Relaxed structures: MgCdSi2As4

In MgCdSi2As4, a fraction x of the As atoms was replaced by Sb. Every composition used one cell of 8 atoms with 4 of these sites, and the atoms and the lattice relaxed.

MgCdSi2As4 (I-4), relaxed in HSE06 (our DFT code):
{"group": "I-4", "cell": {"a": 5.914, "c": 10.836}, "sites": [["As", "8g", 0.2109, 0.2533, 0.377], ["Cd", "2d", 0, 0.5, 0.75], ["Mg", "2a", 0, 0, 0], ["Si", "2b", 0, 0, 0.5], ["Si", "2c", 0, 0.5, 0.25]]}

MgCdSi2As4 (I-4), relaxed in mBEEF (VASP):
{"group": "I-4", "cell": {"a": 5.894, "c": 10.861}, "sites": [["As", "8g", 0.211, 0.2538, 0.3772], ["Cd", "2d", 0, 0.5, 0.75], ["Mg", "2a", 0, 0, 0], ["Si", "2b", 0, 0, 0.5], ["Si", "2c", 0, 0.5, 0.25]]}

MgCdSi2As4 (I-4), relaxed in LDA (SIESTA):
{"group": "I-4", "cell": {"a": 5.867, "c": 10.806}, "sites": [["As", "8g", 0.2154, 0.252, 0.3764], ["Cd", "2d", 0, 0.5, 0.75], ["Mg", "2a", 0, 0, 0], ["Si", "2b", 0, 0, 0.5], ["Si", "2c", 0, 0.5, 0.25]]}

MgCdSi2SbAs3 (P1), relaxed in PBEsol (our DFT code):
8
Lattice="0.0067 5.4894 -4.1929 0.0696 5.5579 4.2819 4.22 -5.4943 -0.0131" pbc="T T T"
Mg 4.206 -0.123 -4.058
Si 2.225 2.809 -2.089
As 4.119 1.398 -1.961
As 2.002 4.178 -0.154
Si 4.251 -0.004 -0.063
As 2.295 -1.339 0.15
Sb 0.207 6.898 2.072
Cd 2.068 2.867 2.155

MgCdSi2SbAs3 (P1), relaxed in r2SCAN (our DFT code):
8
Lattice="0.0107 5.5093 -4.2172 0.0676 5.5728 4.2995 4.2299 -5.5109 -0.0128" pbc="T T T"
Mg 4.225 -0.105 -4.093
Si 2.233 2.824 -2.099
As 4.115 1.392 -1.971
As 2.011 4.194 -0.163
Si 4.264 -0.009 -0.067
As 2.303 -1.34 0.166
Sb 0.215 6.918 2.068
Cd 2.067 2.868 2.166

MgCdSi2Sb2As2 (C2), relaxed in PBEsol (our DFT code):
{"group": "C2", "cell": {"a": 8.595, "b": 11.339, "c": 6.023, "beta": 133.88}, "sites": [["As", "4c", 0.2073, 0.6224, 0.4571], ["Cd", "2b", 0, 0.237, 0.5], ["Mg", "2a", 0, 0.0206, 0], ["Sb", "4c", 0.2456, 0.8751, 0.9738], ["Si", "2a", 0, 0.5065, 0], ["Si", "2b", 0, 0.741, 0.5]]}

MgCdSi2Sb2As2 (C2), relaxed in r2SCAN (our DFT code):
{"group": "C2", "cell": {"a": 8.657, "b": 11.385, "c": 6.06, "beta": 134.12}, "sites": [["As", "4c", 0.2067, 0.6223, 0.458], ["Cd", "2b", 0, 0.2383, 0.5], ["Mg", "2a", 0, 0.0181, 0], ["Sb", "4c", 0.2454, 0.8757, 0.9705], ["Si", "2a", 0, 0.5074, 0], ["Si", "2b", 0, 0.7401, 0.5]]}

MgCdSi2Sb2As2 (C2), relaxed in mBEEF (VASP):
{"group": "C2", "cell": {"a": 8.643, "b": 11.421, "c": 6.04, "beta": 134.28}, "sites": [["As", "4c", 0.2073, 0.6225, 0.459], ["Cd", "2b", 0, 0.241, 0.5], ["Mg", "2a", 0, 0.0158, 0], ["Sb", "4c", 0.246, 0.8755, 0.9697], ["Si", "2a", 0, 0.5077, 0], ["Si", "2b", 0, 0.7393, 0.5]]}

MgCdSi2Sb2As2 (C2), relaxed in LDA (SIESTA):
{"group": "C2", "cell": {"a": 8.552, "b": 11.323, "c": 5.996, "beta": 133.87}, "sites": [["As", "4c", 0.2091, 0.6226, 0.4585], ["Cd", "2b", 0, 0.2365, 0.5], ["Mg", "2a", 0, 0.0209, 0], ["Sb", "4c", 0.246, 0.8749, 0.9769], ["Si", "2a", 0, 0.5058, 0], ["Si", "2b", 0, 0.7419, 0.5]]}

MgCdSi2Sb3As (P1), relaxed in PBEsol (our DFT code):
8
Lattice="0.0637 5.7669 -4.3713 0.0048 5.8319 4.4555 4.3539 -5.7727 -0.0716" pbc="T T T"
Mg 4.39 0.107 -4.293
Si 2.33 2.845 -2.208
As 4.265 1.462 -2.064
Si 4.378 0.067 -0.138
Sb 2.121 4.356 -0.128
Sb 2.287 -1.423 0.073
Sb 0.197 7.228 2.105
Cd 2.105 2.857 2.218

MgCdSi2Sb3As (P1), relaxed in r2SCAN (our DFT code):
8
Lattice="0.0612 5.797 -4.3905 0.008 5.8555 4.4661 4.3803 -5.7993 -0.0644" pbc="T T T"
Mg 4.421 0.099 -4.315
Si 2.344 2.855 -2.211
As 4.276 1.459 -2.075
Si 4.408 0.072 -0.137
Sb 2.133 4.384 -0.136
Sb 2.312 -1.426 0.093
Sb 0.203 7.266 2.104
Cd 2.11 2.874 2.228

MgCdSi2Sb4 (I-4), relaxed in mBEEF (VASP):
{"group": "I-4", "cell": {"a": 6.333, "c": 11.982}, "sites": [["Cd", "2d", 0, 0.5, 0.75], ["Mg", "2a", 0, 0, 0], ["Sb", "8g", 0.2206, 0.2505, 0.3754], ["Si", "2b", 0, 0, 0.5], ["Si", "2c", 0, 0.5, 0.25]]}
